Relaxed structures: GeSi3O8

Hydrostatic pressure was applied to GeSi3O8. The atoms and the lattice relaxed at each pressure.

GeSi3O8 (Fmm2), at 3 GPa, relaxed in r2SCAN (VASP):
{"group": "Fmm2", "cell": {"a": 5.299, "b": 12.614, "c": 12.856}, "sites": [["Ge", "4a", 0, 0, 0.1762], ["O", "8b", 0.25, 0.25, 0.4934], ["O", "8c", 0, 0.1035, 0.8982], ["O", "8c", 0, 0.1146, 0.1047], ["O", "8d", 0.243, 0, 0.7549], ["Si", "4a", 0, 0, 0.8267], ["Si", "8c", 0, 0.1795, 0.9973]]}

GeSi3O8 (Fmm2), at 3 GPa, relaxed in PBEsol (VASP):
{"group": "Fmm2", "cell": {"a": 5.316, "b": 12.659, "c": 12.88}, "sites": [["Ge", "4a", 0, 0, 0.8241], ["O", "8b", 0.25, 0.25, 0.0065], ["O", "8c", 0, 0.1038, 0.1022], ["O", "8c", 0, 0.1151, 0.8944], ["O", "8d", 0.2434, 0, 0.2455], ["Si", "4a", 0, 0, 0.1737], ["Si", "8c", 0, 0.1794, 0.0025]]}

GeSi3O8 (Fmm2), at 6 GPa, relaxed in r2SCAN (VASP):
{"group": "Fmm2", "cell": {"a": 5.286, "b": 12.507, "c": 12.717}, "sites": [["Ge", "4a", 0, 0, 0.8239], ["O", "8b", 0.25, 0.25, 0.0071], ["O", "8c", 0, 0.104, 0.1022], ["O", "8c", 0, 0.1164, 0.8936], ["O", "8d", 0.2428, 0, 0.2456], ["Si", "4a", 0, 0, 0.1738], ["Si", "8c", 0, 0.1801, 0.0025]]}

GeSi3O8 (Fmm2), at 6 GPa, relaxed in PBEsol (VASP):
{"group": "Fmm2", "cell": {"a": 5.305, "b": 12.545, "c": 12.727}, "sites": [["Ge", "4a", 0, 0, 0.8242], ["O", "8b", 0.25, 0.25, 0.0071], ["O", "8c", 0, 0.1043, 0.1027], ["O", "8c", 0, 0.1171, 0.8925], ["O", "8d", 0.2431, 0, 0.2461], ["Si", "4a", 0, 0, 0.1743], ["Si", "8c", 0, 0.18, 0.0023]]}

GeSi3O8 (Fmm2), at 12 GPa, relaxed in r2SCAN (VASP):
{"group": "Fmm2", "cell": {"a": 5.279, "b": 12.324, "c": 12.382}, "sites": [["Ge", "4a", 0, 0, 0.8246], ["O", "8b", 0.25, 0.25, 0.0089], ["O", "8c", 0, 0.1046, 0.1029], ["O", "8c", 0, 0.1211, 0.889], ["O", "8d", 0.2417, 0, 0.2472], ["Si", "4a", 0, 0, 0.1752], ["Si", "8c", 0, 0.1815, 0.002]]}

GeSi3O8 (Fmm2), at 12 GPa, relaxed in PBEsol (VASP):
{"group": "Fmm2", "cell": {"a": 5.306, "b": 12.354, "c": 12.341}, "sites": [["Ge", "4a", 0, 0, 0.8251], ["O", "8b", 0.25, 0.25, 0.0093], ["O", "8c", 0, 0.105, 0.1034], ["O", "8c", 0, 0.1226, 0.8869], ["O", "8d", 0.2416, 0, 0.2482], ["Si", "4a", 0, 0, 0.1759], ["Si", "8c", 0, 0.1817, 0.0016]]}
